Relaxed structures: ZrTe2

Films of ZrTe2 with (010) faces were cut to different thicknesses. Each has the bulk's composition, and bare surfaces. The in-plane lattice was held at the bulk's, and all atoms relaxed.

ZrTe2 (C2/m), relaxed in r2SCAN:
{"group": "C2/m", "cell": {"a": 11.451, "b": 3.916, "c": 8.538, "beta": 121.5}, "sites": [["Te", "4i", 0.0895, 0.5, 0.8925], ["Te", "4i", 0.1554, 0, 0.5524], ["Zr", "4i", 0.1509, 0, 0.1977]]}

The (010) surface of ZrTe2 (C2/m), 3.9 Å film, relaxed in r2SCAN:
12
Lattice="10.095 0.1593 0 -2.2685 8.2393 0 0 0 14.9307" pbc="T T F"
Te 6.521 2.02 5.509
Te 1.305 6.379 5.509
Te 0.414 1.924 6.652
Te 7.413 6.474 6.652
Zr 8.148 0.676 7.274
Zr -0.321 7.723 7.274
Zr 5.86 3.683 7.656
Zr 1.966 4.716 7.656
Te 3.5 2.275 8.279
Te 4.327 6.124 8.279
Te 7.487 2.339 9.421
Te 0.34 6.06 9.421

The (010) surface of ZrTe2 (C2/m), 3.9 Å film, relaxed in PBEsol:
12
Lattice="9.9153 0.0003 0 -2.3549 8.0489 0 0 0 14.9307" pbc="T T F"
Te 6.312 1.733 5.545
Te 1.248 6.316 5.545
Te 0.364 1.853 6.664
Te 7.197 6.196 6.664
Zr 7.885 0.452 7.363
Zr -0.325 7.598 7.363
Zr 5.81 3.573 7.568
Zr 1.75 4.476 7.568
Te 3.417 2.172 8.267
Te 4.144 5.878 8.267
Te 7.383 2.292 9.385
Te 0.177 5.757 9.385

The (010) surface of ZrTe2 (C2/m), 5.8 Å film, relaxed in r2SCAN:
18
Lattice="10.095 0.1593 0 -2.2685 8.2393 0 0 0 16.8614" pbc="T T F"
Te 6.28 1.126 6.192
Te 1.546 7.273 6.192
Te 0.927 1.86 6.366
Te 6.9 6.539 6.366
Zr 5.698 3.942 6.779
Zr 2.128 4.457 6.779
Zr 7.995 0.133 8.431
Te 3.679 2.566 8.431
Te 7.84 3.176 8.431
Te -0.013 5.223 8.431
Te 4.147 5.832 8.431
Zr -0.168 8.265 8.431
Zr 5.698 3.942 10.082
Zr 2.128 4.457 10.082
Te 0.927 1.86 10.495
Te 6.9 6.539 10.495
Te 6.28 1.126 10.669
Te 1.546 7.273 10.669

The (010) surface of ZrTe2 (C2/m), 5.8 Å film, relaxed in PBEsol:
18
Lattice="9.9153 0.0003 0 -2.3549 8.0489 0 0 0 16.8614" pbc="T T F"
Te 6.187 1.064 6.314
Te 1.373 6.985 6.314
Te 0.554 1.684 6.529
Te 7.006 6.365 6.529
Zr 5.495 3.804 6.783
Zr 2.065 4.245 6.783
Zr 8.216 0.287 8.431
Te 3.512 2.344 8.431
Te 7.607 3.124 8.431
Te -0.047 4.925 8.431
Te 4.048 5.705 8.431
Zr -0.655 7.762 8.431
Zr 5.495 3.804 10.079
Zr 2.065 4.245 10.079
Te 0.554 1.684 10.332
Te 7.006 6.365 10.332
Te 6.187 1.064 10.547
Te 1.373 6.985 10.547

The (010) surface of ZrTe2 (C2/m), 7.7 Å film, relaxed in r2SCAN:
24
Lattice="10.095 0.1593 0 -2.2685 8.2393 0 0 0 18.7921" pbc="T T F"
Te 6.543 1.49 6.011
Te 1.284 6.908 6.011
Te 0.559 1.858 6.487
Te 7.267 6.54 6.487
Zr 5.798 4.002 6.936
Zr 2.029 4.397 6.936
Zr 8.483 0.564 8.16
Zr -0.657 7.834 8.16
Te 3.612 2.569 8.5
Te 4.214 5.829 8.5
Te 7.716 3.429 8.805
Te 0.111 4.97 8.805
Te 6.293 0.93 9.987
Te 1.534 7.469 9.987
Te 0.301 1.63 10.292
Te 7.526 6.769 10.292
Zr 5.525 3.794 10.632
Zr 2.301 4.604 10.632
Zr 8.21 0.357 11.857
Zr -0.384 8.042 11.857
Te 3.354 2.341 12.305
Te 4.472 6.058 12.305
Te 7.465 2.868 12.781
Te 0.361 5.53 12.781

The (010) surface of ZrTe2 (C2/m), 7.7 Å film, relaxed in PBEsol:
24
Lattice="9.9153 0.0003 0 -2.3549 8.0489 0 0 0 18.7921" pbc="T T F"
Te 6.246 1.131 6.201
Te 1.315 6.919 6.201
Te 0.486 1.809 6.521
Te 7.074 6.24 6.521
Zr 5.55 3.767 6.896
Zr 2.01 4.282 6.896
Zr 8.32 0.335 8.313
Zr -0.759 7.714 8.313
Te 3.447 2.403 8.515
Te 4.113 5.646 8.515
Te 7.541 3.165 8.676
Te 0.019 4.885 8.676
Te 6.155 0.86 10.116
Te 1.406 7.189 10.116
Te 0.333 1.622 10.277
Te 7.227 6.427 10.277
Zr 5.376 3.69 10.479
Zr 2.185 4.36 10.479
Zr 8.145 0.258 11.897
Zr -0.585 7.791 11.897
Te 3.294 2.215 12.271
Te 4.266 5.834 12.271
Te 7.45 2.894 12.591
Te 0.111 5.155 12.591
